Relaxed structures: Zn

In pure Zn, every Zn atom was replaced by Sc, Cd or Os. Each began in the structure of Zn, and the atoms and the lattice relaxed within its symmetry.

Zn (P63/mmc), relaxed in PBE (ABINIT):
{"group": "P6_3/mmc", "cell": {"a": 2.665, "c": 4.924}, "sites": [["Zn", "2c", "1/3", "2/3", 0.25]]}
